Relaxed structures: YbCdGe

In YbCdGe, one Cd atom in 9 was replaced by Zn, In or Hg. All runs used one cell of 27 atoms, in which the atoms and the lattice relaxed.

YbCdGe (P31m), relaxed in r2SCAN:
{"group": "P31m", "cell": {"a": 7.264, "c": 4.379}, "sites": [["Cd", "3c", 0, 0.2529, 0.5], ["Ge", "1a", 0, 0, 0.0001], ["Ge", "2b", "1/3", "2/3", 0.5], ["Yb", "3c", 0, 0.5849, 0.9999]]}

Zn substituting for Cd in YbCdGe (P31m), 1 in 9, relaxed in r2SCAN:
27
Lattice="3.6029 6.2738 -4.369 3.6029 -6.2738 -4.369 -7.2054 0 -4.3686" pbc="T T T"
Cd -1.807 0 -10.903
Yb -1.487 -2.61 -8.733
Ge 0.026 0 -8.734
Yb 3.036 0 -8.742
Yb -1.487 2.61 -8.733
Cd -2.673 -4.706 -6.575
Ge 0.054 -4.245 -6.558
Ge -3.599 -2.102 -6.558
Cd -1.815 0 -6.565
Ge -3.599 2.102 -6.558
Ge 0.054 4.245 -6.558
Cd -2.673 4.706 -6.575
Ge 3.604 -2.081 -6.545
Cd 0.895 -1.589 -6.532
Cd 0.895 1.589 -6.532
Ge 3.604 2.081 -6.545
Yb 2.106 -3.681 -4.378
Yb -1.495 -2.618 -4.363
Yb -4.188 0 -4.376
Yb 2.962 0 -4.359
Yb -1.495 2.618 -4.363
Yb 2.106 3.681 -4.378
Ge -0.086 0 -4.297
Cd 0.893 -1.592 -2.184
Zn -1.863 0 -2.194
Cd 0.893 1.592 -2.184
Ge -0.061 0 -0.071

Zn substituting for Cd in YbCdGe (P31m), 1 in 9, relaxed in PBEsol:
27
Lattice="3.5552 6.196 -4.3302 3.5552 -6.196 -4.3302 -7.11 0 -4.3298" pbc="T T T"
Cd -1.774 0 -10.798
Yb -1.469 -2.589 -8.657
Ge 0.034 0 -8.656
Yb 3.011 0 -8.665
Yb -1.469 2.589 -8.657
Cd -2.642 -4.653 -6.519
Ge 0.055 -4.191 -6.501
Ge -3.555 -2.075 -6.503
Ge 3.556 -2.055 -6.486
Cd 0.878 -1.562 -6.469
Cd -1.786 0 -6.515
Cd 0.878 1.562 -6.469
Ge -3.555 2.075 -6.503
Ge 3.556 2.055 -6.486
Ge 0.055 4.191 -6.501
Cd -2.642 4.653 -6.519
Yb 2.072 -3.628 -4.336
Yb -1.481 -2.602 -4.328
Yb -4.116 0 -4.337
Ge -0.096 0 -4.263
Yb 2.931 0 -4.32
Yb -1.481 2.602 -4.328
Yb 2.072 3.628 -4.336
Cd 0.872 -1.565 -2.165
Zn -1.823 0 -2.17
Cd 0.872 1.565 -2.165
Ge -0.061 0 -0.065

In substituting for Cd in YbCdGe (P31m), 1 in 9, relaxed in r2SCAN:
27
Lattice="3.6584 6.2847 -4.388 3.6584 -6.2847 -4.388 -7.3159 0 -4.3872" pbc="T T T"
Ge 0.01 0 -13.151
Cd 0.917 -1.582 -10.952
Cd 0.917 1.582 -10.952
Yb -1.518 -2.605 -8.773
Ge -0.019 0 -8.766
Yb 2.994 0 -8.751
Yb -1.518 2.605 -8.773
Ge -0.02 -4.191 -6.579
Ge -3.65 -2.103 -6.579
Ge 3.664 -2.102 -6.585
Cd 0.941 -1.593 -6.592
Cd -1.855 0 -6.575
Cd 5.454 0 -6.589
Cd 0.941 1.593 -6.592
Ge -3.65 2.103 -6.579
Ge 3.664 2.102 -6.585
Ge -0.02 4.191 -6.579
Yb 2.153 -3.688 -4.393
Yb -1.505 -2.587 -4.383
Yb -4.32 0 -4.409
Ge 0.02 0 -4.412
Yb 3.031 0 -4.389
Yb -1.505 2.587 -4.383
Yb 2.153 3.688 -4.393
Cd 0.946 -1.59 -2.203
In -1.843 0 -2.195
Cd 0.946 1.59 -2.203

In substituting for Cd in YbCdGe (P31m), 1 in 9, relaxed in PBEsol:
27
Lattice="3.6103 6.2108 -4.3449 3.6103 -6.2108 -4.3449 -7.2192 0 -4.3437" pbc="T T T"
Ge 0.016 0 -13.022
Cd 0.898 -1.561 -10.842
Cd 0.898 1.561 -10.842
Yb -1.504 -2.583 -8.686
Ge -0.02 0 -8.682
Yb 2.966 0 -8.669
Yb -1.504 2.583 -8.686
Ge -0.026 -4.135 -6.513
Ge -3.601 -2.076 -6.514
Ge 3.615 -2.077 -6.521
Cd 0.923 -1.568 -6.53
Cd -1.818 0 -6.508
Cd 5.392 0 -6.527
Cd 0.923 1.568 -6.53
Ge -3.601 2.076 -6.514
Ge 3.615 2.077 -6.521
Ge -0.026 4.135 -6.513
Yb 2.118 -3.636 -4.351
Yb -4.247 0 -4.361
Ge 0.028 0 -4.367
Yb 2.118 3.636 -4.351
Yb -1.491 -2.561 -4.339
Yb 3.008 0 -4.346
Yb -1.491 2.561 -4.339
Cd 0.931 -1.566 -2.181
In -1.814 0 -2.173
Cd 0.931 1.566 -2.181

Hg substituting for Cd in YbCdGe (P31m), 1 in 9, relaxed in r2SCAN:
27
Lattice="3.6465 6.2854 -4.3702 3.6465 -6.2854 -4.3702 -7.2915 0 -4.3689" pbc="T T T"
Yb 3.034 0 -8.756
Yb -1.513 -2.611 -8.745
Ge -0.005 0 -8.747
Yb -1.513 2.611 -8.745
Ge -3.638 -2.094 -6.552
Ge 3.653 -2.103 -6.56
Cd 0.94 -1.573 -6.562
Cd -1.839 0 -6.553
Cd 5.445 0 -6.566
Cd 0.94 1.573 -6.562
Ge -3.638 2.094 -6.552
Ge 3.653 2.103 -6.56
Cd -2.729 -4.691 -6.547
Ge -0.033 -4.144 -6.548
Ge -0.033 4.144 -6.548
Cd -2.729 4.691 -6.547
Yb 2.134 -3.686 -4.384
Ge -7.277 0 -4.36
Ge 0.023 0 -4.379
Yb 3.034 0 -4.372
Yb 2.134 3.686 -4.384
Yb -1.514 -2.582 -4.348
Yb -4.256 0 -4.349
Yb -1.514 2.582 -4.348
Cd 0.937 -1.578 -2.188
Hg -1.912 0 -2.179
Cd 0.937 1.578 -2.188

Hg substituting for Cd in YbCdGe (P31m), 1 in 9, relaxed in PBEsol:
27
Lattice="3.594 6.2121 -4.3315 3.594 -6.2121 -4.3315 -7.1875 0 -4.3312" pbc="T T T"
Yb -1.5 -2.588 -8.666
Ge -0.003 0 -8.668
Yb 3.001 0 -8.678
Yb -1.5 2.588 -8.666
Cd -2.697 -4.643 -6.49
Ge -0.027 -4.105 -6.493
Ge -3.587 -2.068 -6.494
Ge 3.601 -2.074 -6.501
Cd 0.919 -1.552 -6.503
Cd -1.803 0 -6.492
Cd 5.378 0 -6.508
Cd 0.919 1.552 -6.503
Ge -3.587 2.068 -6.494
Ge 3.601 2.074 -6.501
Ge -0.027 4.105 -6.493
Cd -2.697 4.643 -6.49
Yb 2.098 -3.631 -4.342
Yb -1.497 -2.569 -4.315
Ge -7.174 0 -4.327
Yb -4.188 0 -4.315
Ge 0.017 0 -4.336
Yb 3.002 0 -4.331
Yb -1.497 2.569 -4.315
Yb 2.098 3.631 -4.342
Cd 0.915 -1.558 -2.169
Hg -1.863 0 -2.161
Cd 0.915 1.558 -2.169
